Relaxed structures: GeSi3C3Sn

One point defect at a time was put into GeSi3C3Sn: C vacancy (3-fold site); Sn vacancy. The perfect cell has 32 atoms. Its lattice was held, and the atoms relaxed.

GeSi3C3Sn (Pmm2), relaxed in PBE (GPAW):
{"group": "Pmm2", "cell": {"a": 3.143, "b": 7.385, "c": 4.778}, "sites": [["C", "1a", 0, 0, 0.0047], ["C", "2h", 0.5, 0.1926, 0.5044], ["Ge", "1b", 0, 0.5, 0.9161], ["Si", "1c", 0.5, 0, 0.2383], ["Si", "2g", 0, 0.1912, 0.729], ["Sn", "1d", 0.5, 0.5, 0.374]]}

A neutral C vacancy (3-fold site) in GeSi3C3Sn (Pmm2), 32-atom cell, relaxed in PBE (GPAW):
31
Lattice="-6.2855 -4.7779 0 6.2855 -4.7779 0 0 -4.7779 7.385" pbc="T T T"
Si -4.714 -5.937 0.042
C -3.14 -4.827 0.026
C -0.002 -0.049 0.026
Si 1.571 -5.763 0.193
C 1.571 -7.205 1.272
Si -0.012 -8.243 1.384
C -1.574 -7.183 1.403
Si -3.13 -3.465 1.384
Si -0.005 -3.462 1.415
Si 3.148 -3.462 1.415
C -1.568 -2.405 1.403
C 1.571 -2.424 1.446
Ge -3.057 -9.188 3.672
Ge 0.166 -9.09 3.669
Ge 2.976 -9.09 3.669
Sn -4.714 -6.694 3.667
Sn -1.638 -6.562 3.71
Sn 4.781 -6.562 3.71
Ge -0.086 -4.41 3.672
Sn 1.571 -6.532 3.768
Si 0.101 -13.127 5.953
C -1.49 -11.986 5.967
Si -3.244 -8.349 5.953
Si -0.017 -8.228 5.959
Si 3.159 -8.228 5.959
C -1.653 -7.208 5.967
C 1.571 -7.165 6.001
Si -1.561 -10.706 7.375
Si 4.704 -10.706 7.375
C -0.013 -9.557 7.366
C 3.156 -9.557 7.366

A neutral Sn vacancy in GeSi3C3Sn (Pmm2), 32-atom cell, relaxed in PBE (GPAW):
{"group": "Fmm2", "cell": {"a": 12.571, "b": 14.77, "c": 9.556}, "sites": [["C", "8c", 0, 0.1509, 0.1226], ["C", "8c", 0, 0.165, 0.6224], ["C", "16e", 0.1261, 0.2484, 0.3737], ["C", "16e", 0.2487, 0.151, 0.1217], ["Ge", "8d", 0.1, 0, 0.8902], ["Ge", "8d", 0.1065, 0, 0.427], ["Si", "8b", 0.25, 0.25, 0.2554], ["Si", "8c", 0, 0.2468, 0.259], ["Si", "16e", 0.1225, 0.1554, 0.5171], ["Si", "16e", 0.1245, 0.1509, 0.0069], ["Sn", "4a", 0, 0, 0.1796], ["Sn", "8d", 0.2486, 0, 0.7011]]}
